Computed properties of FeCoNi2 (Pmm2)

The starting structure is that of Ni3Fe (Pm-3m), with 1/3 of the Ni replaced by Co in one ordered arrangement.

The geometry is from PBEsol (VASP, 450 eV cutoff) under symmetry constraints. Values from the machine-learned potential MACE-MPA-0 follow a separate relaxation.

Computing times, on virtual CPUs of a shared server
Method | k-points | One run
PBEsol (VASP) | 8×9×3 | 3.9 min on 16 CPUs
MACE-MPA-0 | n/a | under 1 s on 1 CPU
One run is the wall time to compute the 12-atom cell from scratch, at fixed geometry with those k-points, plus any analysis of its bands, orbitals and charges, which differs between methods.

The density of states is a broadened average over interpolated bands, and can be 20% or more from the value at the Fermi level itself. The spins were started parallel, and another order may lie lower. The k-mesh alone can make changes of about 3% in the density of states, so its trend here is hardly resolved.

The crystal is orthorhombic (Pmm2). Its primitive cell in fractional coordinates:
a, b, c = 3.507, 3.475, 10.404 Å; α, β, γ = 90°, 90°, 90°
Fe 0 0 0.998
Fe 0 0 0.6656
Fe 0 0 0.3362
Co 0 0.5 0.834
Co 0 0.5 0.4998
Co 0.5 0 0.5002
Ni 0.5 0 0.8338
Ni 0.5 0.5 0.9996
Ni 0.5 0.5 0.6681
Ni 0 0.5 0.1665
Ni 0.5 0 0.1659
Ni 0.5 0.5 0.3323

Formation energy (eV/atom): PBEsol gives −0.056, MACE-MPA-0 gives −0.055
Spin moment per atom (μB): PBEsol gives 1.37
Volume per atom (Å³): PBEsol gives 10.57, MACE-MPA-0 gives 11.21
Bulk modulus (GPa): MACE-MPA-0 gives 194
Density of states within 0.4 eV of E_F (states/eV per atom): PBEsol gives 0.84

It has no band gap in PBEsol, and the states at the Fermi level are mainly Ni d and Co d.

At 0 K, MACE-MPA-0 finds no imaginary vibration in a supercell of 48 atoms.